Relaxed structures: GdScSi2

Films of GdScSi2 were cut with (010) or (110) faces. Each has the bulk's composition, and bare surfaces. Indices refer to the conventional cell of the ordered crystal (Amm2). The in-plane lattice was held at the bulk's, and all atoms relaxed.

The (010) surface of GdScSi2 (Amm2), 12.5 Å film, spin-polarized, relaxed in PBE:
24
Lattice="3.7722 0 0 0 10.336 0 0 0 23.4294" pbc="T T F"
Gd 1.886 6.6 6.421
Si 0 0.68 6.498
Si 1.886 9.558 6.533
Sc 0 3.653 6.718
Si 0 6 8.512
Gd 1.886 1.482 8.609
Si 1.886 4.383 8.598
Sc 0 8.913 8.627
Si 0 0.786 10.692
Sc 0 3.765 10.652
Gd 1.886 6.655 10.65
Si 1.886 9.541 10.692
Si 1.886 4.373 12.737
Si 0 5.954 12.738
Gd 1.886 1.487 12.779
Sc 0 8.933 12.778
Sc 0 3.745 14.802
Gd 1.886 6.65 14.82
Si 1.886 9.551 14.831
Si 0 0.832 14.918
Sc 0 8.821 16.711
Si 1.886 4.39 16.896
Si 0 5.848 16.931
Gd 1.886 1.432 17.008

The (110) surface of GdScSi2 (Amm2), 8.4 Å film, spin-polarized, relaxed in PBE:
24
Lattice="5.6243 0 0 0 10.336 0 0 0 19.9949" pbc="T T F"
Gd 1.171 1.423 6.484
Si 3.929 0.704 6.571
Si 1.147 4.289 6.552
Sc 3.994 3.625 6.726
Si 2.539 5.881 7.703
Gd 5.353 6.644 7.784
Si 5.37 9.595 7.886
Sc 2.576 8.99 8.028
Sc 0.999 3.744 9.339
Si 3.791 4.414 9.313
Si 0.983 0.858 9.369
Gd 3.822 1.513 9.412
Si 5.06 6.026 10.626
Gd 2.22 6.681 10.583
Sc 5.043 8.912 10.655
Si 2.252 9.582 10.682
Sc 3.467 3.822 11.967
Si 0.673 4.427 12.109
Gd 0.69 1.476 12.211
Si 3.503 0.713 12.292
Sc 2.049 8.793 13.269
Si 2.113 5.872 13.424
Si 4.896 9.457 13.443
Gd 4.872 6.591 13.511
